Relaxed structures: MgO2

Biaxial strain was applied to MgO2 in the (001) plane. Positive strain is tensile. The atoms and the rest of the lattice relaxed, so that the only stress is the imposed one.

MgO2 (Pa-3), relaxed in optB88-vdW (VASP):
{"group": "Pa-3", "cell": {"a": 4.859}, "sites": [["Mg", "4a", 0, 0, 0], ["O", "8c", 0.0902, 0.5902, 0.9098]]}

MgO2 (Pa-3), relaxed in HISS (our DFT code):
{"group": "Pa-3", "cell": {"a": 4.811}, "sites": [["Mg", "4a", 0, 0, 0], ["O", "8c", 0.0863, 0.5863, 0.9137]]}

MgO2 (Pa-3), relaxed in PBEsol+D3 (SIESTA):
{"group": "Pa-3", "cell": {"a": 4.845}, "sites": [["Mg", "4a", 0, 0, 0], ["O", "8c", 0.0888, 0.5888, 0.9112]]}

MgO2 (Pa-3), -1.5% biaxial strain in the (001) plane, relaxed in HSE06 (our DFT code):
{"group": "Pbca", "cell": {"a": 4.761, "b": 4.879, "c": 4.761}, "sites": [["Mg", "4a", 0, 0, 0], ["O", "8c", 0.0871, 0.5886, 0.9131]]}

MgO2 (Pa-3), -1.5% biaxial strain in the (001) plane, relaxed in PBEsol (our DFT code):
{"group": "Pbca", "cell": {"a": 4.768, "b": 4.886, "c": 4.768}, "sites": [["Mg", "4a", 0, 0, 0], ["O", "8c", 0.0882, 0.59, 0.912]]}

MgO2 (Pa-3), -1.5% biaxial strain in the (001) plane, relaxed in GAM (VASP):
{"group": "Pbca", "cell": {"a": 4.819, "b": 4.939, "c": 4.819}, "sites": [["Mg", "4a", 0, 0, 0], ["O", "8c", 0.0875, 0.5885, 0.9128]]}

MgO2 (Pa-3), -1.5% biaxial strain in the (001) plane, relaxed in optB88-vdW (VASP):
{"group": "Pbca", "cell": {"a": 4.786, "b": 4.904, "c": 4.786}, "sites": [["Mg", "4a", 0, 0, 0], ["O", "8c", 0.09, 0.5919, 0.9102]]}

MgO2 (Pa-3), -1.5% biaxial strain in the (001) plane, relaxed in LAK (VASP):
{"group": "Pbca", "cell": {"a": 4.767, "b": 4.884, "c": 4.767}, "sites": [["Mg", "4a", 0, 0, 0], ["O", "8c", 0.0897, 0.5914, 0.9105]]}

MgO2 (Pa-3), -1.5% biaxial strain in the (001) plane, relaxed in HISS (our DFT code):
{"group": "Pbca", "cell": {"a": 4.739, "b": 4.855, "c": 4.739}, "sites": [["Mg", "4a", 0, 0, 0], ["O", "8c", 0.0862, 0.5877, 0.914]]}

MgO2 (Pa-3), -3% biaxial strain in the (001) plane, relaxed in HSE06 (our DFT code):
{"group": "Pbca", "cell": {"a": 4.689, "b": 4.928, "c": 4.689}, "sites": [["Mg", "4a", 0, 0, 0], ["O", "8c", 0.0869, 0.5902, 0.9137]]}

MgO2 (Pa-3), -3% biaxial strain in the (001) plane, relaxed in GAM (VASP):
{"group": "Pbca", "cell": {"a": 4.746, "b": 4.99, "c": 4.746}, "sites": [["Mg", "4a", 0, 0, 0], ["O", "8c", 0.0874, 0.5898, 0.9132]]}

MgO2 (Pa-3), -3% biaxial strain in the (001) plane, relaxed in optB88-vdW (VASP):
{"group": "Pbca", "cell": {"a": 4.713, "b": 4.953, "c": 4.713}, "sites": [["Mg", "4a", 0, 0, 0], ["O", "8c", 0.0896, 0.5937, 0.9109]]}

MgO2 (Pa-3), -3% biaxial strain in the (001) plane, relaxed in LAK (VASP):
{"group": "Pbca", "cell": {"a": 4.694, "b": 4.933, "c": 4.694}, "sites": [["Mg", "4a", 0, 0, 0], ["O", "8c", 0.0894, 0.5931, 0.9112]]}

MgO2 (Pa-3), -3% biaxial strain in the (001) plane, relaxed in HISS (our DFT code):
{"group": "Pbca", "cell": {"a": 4.667, "b": 4.902, "c": 4.667}, "sites": [["Mg", "4a", 0, 0, 0], ["O", "8c", 0.086, 0.5894, 0.9146]]}

MgO2 (Pa-3), -4.5% biaxial strain in the (001) plane, relaxed in HSE06 (our DFT code):
{"group": "Pbca", "cell": {"a": 4.616, "b": 4.982, "c": 4.616}, "sites": [["Mg", "4a", 0, 0, 0], ["O", "8c", 0.0865, 0.5921, 0.9147]]}

MgO2 (Pa-3), -4.5% biaxial strain in the (001) plane, relaxed in PBEsol (our DFT code):
{"group": "Pbca", "cell": {"a": 4.623, "b": 4.991, "c": 4.623}, "sites": [["Mg", "4a", 0, 0, 0], ["O", "8c", 0.0873, 0.5938, 0.9137]]}

MgO2 (Pa-3), -4.5% biaxial strain in the (001) plane, relaxed in r2SCAN (our DFT code):
{"group": "Pbca", "cell": {"a": 4.617, "b": 4.981, "c": 4.617}, "sites": [["Mg", "4a", 0, 0, 0], ["O", "8c", 0.0878, 0.5941, 0.9133]]}

MgO2 (Pa-3), -4.5% biaxial strain in the (001) plane, relaxed in GAM (VASP):
{"group": "Pbca", "cell": {"a": 4.672, "b": 5.046, "c": 4.672}, "sites": [["Mg", "4a", 0, 0, 0], ["O", "8c", 0.0871, 0.5914, 0.914]]}

MgO2 (Pa-3), -4.5% biaxial strain in the (001) plane, relaxed in optB88-vdW (VASP):
{"group": "Pbca", "cell": {"a": 4.64, "b": 5.009, "c": 4.64}, "sites": [["Mg", "4a", 0, 0, 0], ["O", "8c", 0.089, 0.5957, 0.9121]]}

MgO2 (Pa-3), -4.5% biaxial strain in the (001) plane, relaxed in LAK (VASP):
{"group": "Pbca", "cell": {"a": 4.622, "b": 4.987, "c": 4.622}, "sites": [["Mg", "4a", 0, 0, 0], ["O", "8c", 0.0889, 0.5951, 0.9122]]}

MgO2 (Pa-3), -4.5% biaxial strain in the (001) plane, relaxed in HISS (our DFT code):
{"group": "Pbca", "cell": {"a": 4.595, "b": 4.954, "c": 4.595}, "sites": [["Mg", "4a", 0, 0, 0], ["O", "8c", 0.0856, 0.5914, 0.9156]]}

MgO2 (Pa-3), -4.5% biaxial strain in the (001) plane, relaxed in PBEsol+D3 (SIESTA):
{"group": "Pbca", "cell": {"a": 4.627, "b": 4.996, "c": 4.627}, "sites": [["Mg", "4a", 0, 0, 0], ["O", "8c", 0.0872, 0.5951, 0.9139]]}

MgO2 (Pa-3), -4.5% biaxial strain in the (001) plane, other dimensions held, relaxed in HSE06 (our DFT code):
{"group": "Pbca", "cell": {"a": 4.616, "b": 4.834, "c": 4.616}, "sites": [["Mg", "4a", 0, 0, 0], ["O", "8c", 0.0874, 0.5918, 0.9132]]}

MgO2 (Pa-3), -4.5% biaxial strain in the (001) plane, other dimensions held, relaxed in PBEsol (our DFT code):
{"group": "Pbca", "cell": {"a": 4.623, "b": 4.841, "c": 4.623}, "sites": [["Mg", "4a", 0, 0, 0], ["O", "8c", 0.0883, 0.5932, 0.9121]]}

MgO2 (Pa-3), -4.5% biaxial strain in the (001) plane, other dimensions held, relaxed in r2SCAN (our DFT code):
{"group": "Pbca", "cell": {"a": 4.617, "b": 4.834, "c": 4.617}, "sites": [["Mg", "4a", 0, 0, 0], ["O", "8c", 0.0888, 0.5935, 0.9117]]}

MgO2 (Pa-3), -4.5% biaxial strain in the (001) plane, other dimensions held, relaxed in GAM (VASP):
{"group": "Pbca", "cell": {"a": 4.672, "b": 4.892, "c": 4.672}, "sites": [["Mg", "4a", 0, 0, 0], ["O", "8c", 0.0878, 0.5913, 0.9128]]}

MgO2 (Pa-3), -4.5% biaxial strain in the (001) plane, other dimensions held, relaxed in optB88-vdW (VASP):
{"group": "Pbca", "cell": {"a": 4.64, "b": 4.859, "c": 4.64}, "sites": [["Mg", "4a", 0, 0, 0], ["O", "8c", 0.0901, 0.595, 0.9104]]}

MgO2 (Pa-3), -4.5% biaxial strain in the (001) plane, other dimensions held, relaxed in LAK (VASP):
{"group": "Pbca", "cell": {"a": 4.622, "b": 4.84, "c": 4.622}, "sites": [["Mg", "4a", 0, 0, 0], ["O", "8c", 0.0898, 0.5944, 0.9107]]}

MgO2 (Pa-3), -4.5% biaxial strain in the (001) plane, other dimensions held, relaxed in HISS (our DFT code):
{"group": "Pbca", "cell": {"a": 4.595, "b": 4.811, "c": 4.595}, "sites": [["Mg", "4a", 0, 0, 0], ["O", "8c", 0.0865, 0.591, 0.9141]]}
